Relaxed structures: Sc2Te3

In a sheet of Sc2Te3, a fraction x of the Sc atoms was replaced by Sb. Every composition used one cell of 20 atoms with 8 of these sites, and the atoms and the in-plane lattice relaxed.

A sheet of Sc3SbTe6, relaxed in PBE (VASP):
20
Lattice="8.3886 0 0 -4.1943 7.2647 0 0 0 19.9148" pbc="T T F"
Te 0 2.278 6.428
Te -2.221 6.126 6.428
Te 2.221 6.126 6.428
Te 4.194 2.422 6.545
Sb 0 4.843 7.79
Sc 2.125 1.227 8.104
Sc 6.263 1.227 8.104
Sc 4.194 4.811 8.104
Te 0 0 9.957
Te 4.194 0 9.957
Te -2.097 3.632 9.957
Te 2.097 3.632 9.957
Sc 0 2.454 11.81
Sc -2.069 6.038 11.81
Sc 2.069 6.038 11.81
Sb 4.194 2.422 12.125
Te 0 4.843 13.37
Te 1.973 1.139 13.486
Te 6.416 1.139 13.486
Te 4.194 4.987 13.486

A sheet of Sc3Sb5Te12, relaxed in PBE (VASP):
20
Lattice="8.531 0.0249 0 -4.2439 7.3507 0 0 0 19.9279" pbc="T T F"
Te 4.149 2.395 6.32
Te 2.01 6.061 6.33
Te 0.112 2.514 6.455
Te -2.011 6.191 6.455
Sb 6.424 1.257 7.832
Sb 4.301 4.935 7.832
Sc -0.03 4.883 8.13
Sc 2.111 1.219 8.156
Te 0.067 0.039 9.928
Te 4.239 0.021 9.924
Te 2.138 3.661 9.924
Te 6.403 3.697 9.943
Sc 4.248 2.452 11.666
Sb 0.027 2.439 11.957
Sb -2.118 6.155 11.957
Sb 2.167 6.151 12.131
Te 2.272 1.312 13.53
Te 6.28 1.36 13.539
Te 4.318 4.759 13.539
Te 0.008 4.905 13.733

A sheet of ScSb3Te6, relaxed in PBE (VASP):
20
Lattice="8.5462 0 0 -4.2731 7.4012 0 0 0 19.9323" pbc="T T F"
Te -2.137 6.168 6.195
Te -0.128 2.393 6.383
Te 4.401 2.393 6.383
Te 2.137 6.316 6.383
Sb 2.137 1.248 7.919
Sb 0.012 4.927 7.919
Sb 4.261 4.927 7.919
Sc 6.41 1.234 8.202
Te 0 0 9.966
Te 4.273 0 9.966
Te -2.137 3.701 9.966
Te 2.137 3.701 9.966
Sc -2.137 6.168 11.73
Sb 0.012 2.474 12.014
Sb 4.261 2.474 12.014
Sb 2.137 6.154 12.014
Te 2.137 1.086 13.549
Te -0.128 5.008 13.549
Te 4.401 5.008 13.549
Te 6.41 1.234 13.737
